Relaxed structures: K2CaCd2Te4

In K2CaCd2Te4, every Cd atom was replaced by Mg or Zn. Each began in the structure of K2CaCd2Te4, and the atoms and the lattice relaxed within its symmetry.

K2CaCd2Te4 (C2/m), relaxed in r2SCAN+SOC (our DFT code):
{"group": "C2/m", "cell": {"a": 17.185, "b": 4.559, "c": 8.587, "beta": 109.82}, "sites": [["Ca", "2a", 0, 0, 0], ["Cd", "4i", 0.1713, 0.5, 0.9809], ["K", "4i", 0.1215, 0, 0.5547], ["Te", "4i", 0.0128, 0.5, 0.7526], ["Te", "4i", 0.2082, 0, 0.1993]]}

K2CaCd2Te4 (C2/m), relaxed in LDA (SIESTA):
{"group": "C2/m", "cell": {"a": 16.54, "b": 4.437, "c": 8.306, "beta": 109.81}, "sites": [["Ca", "2a", 0, 0, 0], ["Cd", "4i", 0.1715, 0.5, 0.98], ["K", "4i", 0.1221, 0, 0.5655], ["Te", "4i", 0.0081, 0.5, 0.7454], ["Te", "4i", 0.2073, 0, 0.2083]]}

K2CaMg2Te4 (C2/m), relaxed in PBEsol (our DFT code):
{"group": "C2/m", "cell": {"a": 16.871, "b": 4.503, "c": 8.427, "beta": 109.14}, "sites": [["Ca", "2a", 0, 0, 0], ["K", "4i", 0.1212, 0, 0.5465], ["Mg", "4i", 0.1716, 0.5, 0.9802], ["Te", "4i", 0.0149, 0.5, 0.7525], ["Te", "4i", 0.2079, 0, 0.1929]]}

K2CaMg2Te4 (C2/m), relaxed in LDA (SIESTA):
{"group": "C2/m", "cell": {"a": 16.589, "b": 4.452, "c": 8.27, "beta": 109.12}, "sites": [["Ca", "2a", 0, 0, 0], ["K", "4i", 0.1217, 0, 0.5499], ["Mg", "4i", 0.1714, 0.5, 0.9817], ["Te", "4i", 0.0127, 0.5, 0.7487], ["Te", "4i", 0.2087, 0, 0.2001]]}

K2CaZn2Te4 (C2/m), relaxed in PBEsol (our DFT code):
{"group": "C2/m", "cell": {"a": 16.498, "b": 4.352, "c": 8.377, "beta": 109.29}, "sites": [["Ca", "2a", 0, 0, 0], ["K", "4i", 0.1249, 0, 0.5516], ["Te", "4i", 0.0201, 0.5, 0.7525], ["Te", "4i", 0.2072, 0, 0.1814], ["Zn", "4i", 0.171, 0.5, 0.978]]}

K2CaZn2Te4 (C2/m), relaxed in r2SCAN+SOC (our DFT code):
{"group": "C2/m", "cell": {"a": 16.787, "b": 4.407, "c": 8.507, "beta": 109.92}, "sites": [["Ca", "2a", 0, 0, 0], ["K", "4i", 0.1242, 0, 0.5506], ["Te", "4i", 0.021, 0.5, 0.7557], ["Te", "4i", 0.2082, 0, 0.1799], ["Zn", "4i", 0.1716, 0.5, 0.9783]]}

K2CaZn2Te4 (C2/m), relaxed in LDA (SIESTA):
{"group": "C2/m", "cell": {"a": 16.191, "b": 4.304, "c": 8.224, "beta": 109.72}, "sites": [["Ca", "2a", 0, 0, 0], ["K", "4i", 0.1255, 0, 0.5618], ["Te", "4i", 0.0163, 0.5, 0.7483], ["Te", "4i", 0.2074, 0, 0.1905], ["Zn", "4i", 0.1725, 0.5, 0.9777]]}

K2CaZn2Te4 (C2/m), held on the lattice of K2CaCd2Te4, relaxed in r2SCAN (our DFT code):
{"group": "C2/m", "cell": {"a": 17.188, "b": 4.56, "c": 8.586, "beta": 109.81}, "sites": [["Ca", "2a", 0, 0, 0], ["K", "4i", 0.1233, 0, 0.5554], ["Te", "4i", 0.0226, 0.5, 0.7609], ["Te", "4i", 0.2077, 0, 0.1723], ["Zn", "4i", 0.1714, 0.5, 0.9773]]}

K2CaZn2Te4 (C2/m), held on the lattice of K2CaCd2Te4, relaxed in PBEsol (our DFT code):
{"group": "C2/m", "cell": {"a": 16.85, "b": 4.499, "c": 8.462, "beta": 109.34}, "sites": [["Ca", "2a", 0, 0, 0], ["K", "4i", 0.1239, 0, 0.5561], ["Te", "4i", 0.0211, 0.5, 0.7574], ["Te", "4i", 0.2069, 0, 0.174], ["Zn", "4i", 0.1708, 0.5, 0.9776]]}

K2CaZn2Te4 (C2/m), held on the lattice of K2CaCd2Te4, relaxed in LDA (SIESTA):
{"group": "C2/m", "cell": {"a": 16.54, "b": 4.438, "c": 8.305, "beta": 109.76}, "sites": [["Ca", "2a", 0, 0, 0], ["K", "4i", 0.1248, 0, 0.5656], ["Te", "4i", 0.0174, 0.5, 0.7523], ["Te", "4i", 0.2073, 0, 0.1835], ["Zn", "4i", 0.1718, 0.5, 0.9775]]}
